Relaxed structures: CuCoS2

The outermost plane of Co on both faces of a (11-20) film of CuCoS2 was replaced by Ni, Zn or Cd. The film has 28 atoms in its cell. They relaxed, at the in-plane lattice that an earlier step gave it.

A (11-20) film of CuCoS2, about 12 Å thick (on the ordered crystal's own axes), relaxed in PBEsol:
28
Lattice="6.7895 0 0 -1.6224 5.5148 0 0 0 22.9567" pbc="T T F"
S 4.042 2.046 6.533
S 1.125 3.469 6.533
Co 3.395 0 6.759
Cu -0.811 2.757 7.065
Co 2.584 2.757 8.115
S 2.029 0.638 8.227
S 3.138 4.877 8.227
Cu 0 0 8.276
Cu -0.811 2.757 9.611
Co 3.395 0 9.82
S 3.933 2.166 9.808
S 1.234 3.348 9.808
Cu 0 0 11.478
S 2.046 0.611 11.478
Co 2.584 2.757 11.478
S 3.121 4.904 11.478
Co 3.395 0 13.137
S 3.933 2.166 13.149
S 1.234 3.348 13.149
Cu -0.811 2.757 13.346
Cu 0 0 14.681
S 2.029 0.638 14.73
S 3.138 4.877 14.73
Co 2.584 2.757 14.842
Cu -0.811 2.757 15.892
Co 3.395 0 16.198
S 4.042 2.046 16.423
S 1.125 3.469 16.423

A (11-20) film of CuCoS2, about 12 Å thick (on the ordered crystal's own axes), relaxed in r2SCAN:
28
Lattice="6.7895 0 0 -1.6224 5.5148 0 0 0 22.9567" pbc="T T F"
S 4.032 2.069 6.417
S 1.135 3.446 6.417
Co 3.395 0 6.653
Cu -0.811 2.757 6.931
Cu 0 0 8.047
S 2.024 0.627 8.145
Co 2.584 2.757 8.064
S 3.144 4.888 8.145
Cu -0.811 2.757 9.552
Co 3.395 0 9.795
S 3.946 2.178 9.777
S 1.221 3.337 9.777
Cu 0 0 11.478
S 2.036 0.596 11.478
Co 2.584 2.757 11.478
S 3.131 4.919 11.478
Co 3.395 0 13.162
S 3.946 2.178 13.18
S 1.221 3.337 13.18
Cu -0.811 2.757 13.405
S 2.024 0.627 14.812
S 3.144 4.888 14.812
Cu 0 0 14.91
Co 2.584 2.757 14.893
Cu -0.811 2.757 16.025
Co 3.395 0 16.304
S 4.032 2.069 16.54
S 1.135 3.446 16.54

A (11-20) film of CuCoS2, about 12 Å thick (on the ordered crystal's own axes), with Ni for the outermost Co, relaxed in PBEsol:
28
Lattice="6.7895 0 0 -1.6224 5.5148 0 0 0 22.8992" pbc="T T F"
S 4.035 2.053 6.528
S 1.132 3.462 6.528
Ni 3.395 0 6.762
Cu -0.811 2.757 7.046
Co 2.584 2.757 8.103
S 1.982 0.658 8.239
S 3.185 4.857 8.239
Cu 0 0 8.52
Cu -0.811 2.757 9.598
Co 3.395 0 9.768
S 3.932 2.163 9.785
S 1.235 3.352 9.785
Cu 0 0 11.45
S 2.053 0.605 11.45
Co 2.584 2.757 11.45
S 3.114 4.91 11.45
Co 3.395 0 13.131
S 3.932 2.163 13.115
S 1.235 3.352 13.115
Cu -0.811 2.757 13.301
Cu 0 0 14.379
S 1.982 0.658 14.66
S 3.185 4.857 14.66
Co 2.584 2.757 14.796
Cu -0.811 2.757 15.853
Ni 3.395 0 16.137
S 4.035 2.053 16.371
S 1.132 3.462 16.371

A (11-20) film of CuCoS2, about 12 Å thick (on the ordered crystal's own axes), with Ni for the outermost Co, relaxed in r2SCAN:
28
Lattice="6.7895 0 0 -1.6224 5.5148 0 0 0 22.8992" pbc="T T F"
S 4.027 2.062 6.416
S 1.14 3.453 6.416
Ni 3.395 0 6.649
Cu -0.811 2.757 6.916
Co 2.584 2.757 8.049
Cu 0 0 8.216
S 1.984 0.645 8.153
S 3.183 4.869 8.153
Cu -0.811 2.757 9.541
Co 3.395 0 9.745
S 3.946 2.174 9.753
S 1.221 3.341 9.753
Cu 0 0 11.45
S 2.041 0.589 11.45
Co 2.584 2.757 11.45
S 3.126 4.926 11.45
S 3.946 2.174 13.146
S 1.221 3.341 13.146
Co 3.395 0 13.154
Cu -0.811 2.757 13.359
Cu 0 0 14.683
S 1.984 0.645 14.746
S 3.183 4.869 14.746
Co 2.584 2.757 14.851
Cu -0.811 2.757 15.983
Ni 3.395 0 16.25
S 4.027 2.062 16.483
S 1.14 3.453 16.483

A (11-20) film of CuCoS2, about 12 Å thick (on the ordered crystal's own axes), with Zn for the outermost Co, relaxed in PBEsol:
28
Lattice="6.7895 0 0 -1.6224 5.5148 0 0 0 22.8992" pbc="T T F"
S 3.991 2.201 6.432
S 1.176 3.314 6.432
Zn 3.395 0 6.537
Cu -0.811 2.757 6.923
Co 2.584 2.757 8.115
S 1.927 0.675 8.286
S 3.241 4.839 8.286
Cu 0 0 8.78
Cu -0.811 2.757 9.541
Co 3.395 0 9.772
S 3.933 2.159 9.77
S 1.235 3.355 9.77
Cu 0 0 11.45
S 2.062 0.599 11.45
Co 2.584 2.757 11.45
S 3.105 4.916 11.45
Co 3.395 0 13.127
S 3.933 2.159 13.129
S 1.235 3.355 13.129
Cu -0.811 2.757 13.359
Cu 0 0 14.12
S 1.927 0.675 14.613
S 3.241 4.839 14.613
Co 2.584 2.757 14.785
Cu -0.811 2.757 15.976
Zn 3.395 0 16.362
S 3.991 2.201 16.467
S 1.176 3.314 16.467

A (11-20) film of CuCoS2, about 12 Å thick (on the ordered crystal's own axes), with Zn for the outermost Co, relaxed in r2SCAN:
28
Lattice="6.7895 0 0 -1.6224 5.5148 0 0 0 22.8992" pbc="T T F"
S 3.99 2.2 6.318
S 1.177 3.315 6.318
Zn 3.395 0 6.449
Cu -0.811 2.757 6.788
Co 2.584 2.757 8.053
S 1.935 0.651 8.213
S 3.232 4.864 8.213
Cu 0 0 8.647
Cu -0.811 2.757 9.484
S 3.947 2.166 9.739
S 1.22 3.348 9.739
Co 3.395 0 9.751
Cu 0 0 11.45
S 2.045 0.588 11.45
Co 2.584 2.757 11.45
S 3.122 4.927 11.45
Co 3.395 0 13.148
S 3.947 2.166 13.16
S 1.22 3.348 13.16
Cu -0.811 2.757 13.416
Cu 0 0 14.252
S 1.935 0.651 14.686
S 3.232 4.864 14.686
Co 2.584 2.757 14.846
Cu -0.811 2.757 16.111
Zn 3.395 0 16.45
S 3.99 2.2 16.581
S 1.177 3.315 16.581

A (11-20) film of CuCoS2, about 12 Å thick (on the ordered crystal's own axes), with Cd for the outermost Co, relaxed in PBEsol:
28
Lattice="6.7895 0 0 -1.6224 5.5148 0 0 0 22.8992" pbc="T T F"
Cd 3.395 0 6.187
S 3.988 2.376 6.395
S 1.179 3.138 6.395
Cu -0.811 2.757 6.962
Co 2.584 2.757 8.102
S 1.933 0.663 8.289
S 3.234 4.852 8.289
Cu 0 0 8.8
Cu -0.811 2.757 9.58
Co 3.395 0 9.77
S 3.93 2.161 9.769
S 1.237 3.353 9.769
Cu 0 0 11.45
S 2.061 0.596 11.45
Co 2.584 2.757 11.45
S 3.106 4.919 11.45
Co 3.395 0 13.129
S 3.93 2.161 13.131
S 1.237 3.353 13.131
Cu -0.811 2.757 13.32
Cu 0 0 14.1
S 1.933 0.663 14.61
S 3.234 4.852 14.61
Co 2.584 2.757 14.797
Cu -0.811 2.757 15.937
S 3.988 2.376 16.504
S 1.179 3.138 16.504
Cd 3.395 0 16.712

A (11-20) film of CuCoS2, about 12 Å thick (on the ordered crystal's own axes), with Cd for the outermost Co, relaxed in r2SCAN:
28
Lattice="6.7895 0 0 -1.6224 5.5148 0 0 0 22.8992" pbc="T T F"
Cd 3.395 0 6.091
S 3.993 2.38 6.287
S 1.174 3.135 6.287
Cu -0.811 2.757 6.85
Co 2.584 2.757 8.037
S 1.938 0.636 8.216
S 3.229 4.879 8.216
Cu 0 0 8.701
Cu -0.811 2.757 9.527
Co 3.395 0 9.746
S 3.943 2.17 9.737
S 1.224 3.344 9.737
Cu 0 0 11.45
S 2.046 0.584 11.45
Co 2.584 2.757 11.45
S 3.121 4.931 11.45
Co 3.395 0 13.154
S 3.943 2.17 13.162
S 1.224 3.344 13.162
Cu -0.811 2.757 13.372
Cu 0 0 14.198
S 1.938 0.636 14.683
S 3.229 4.879 14.683
Co 2.584 2.757 14.862
Cu -0.811 2.757 16.049
S 3.993 2.38 16.612
S 1.174 3.135 16.612
Cd 3.395 0 16.809
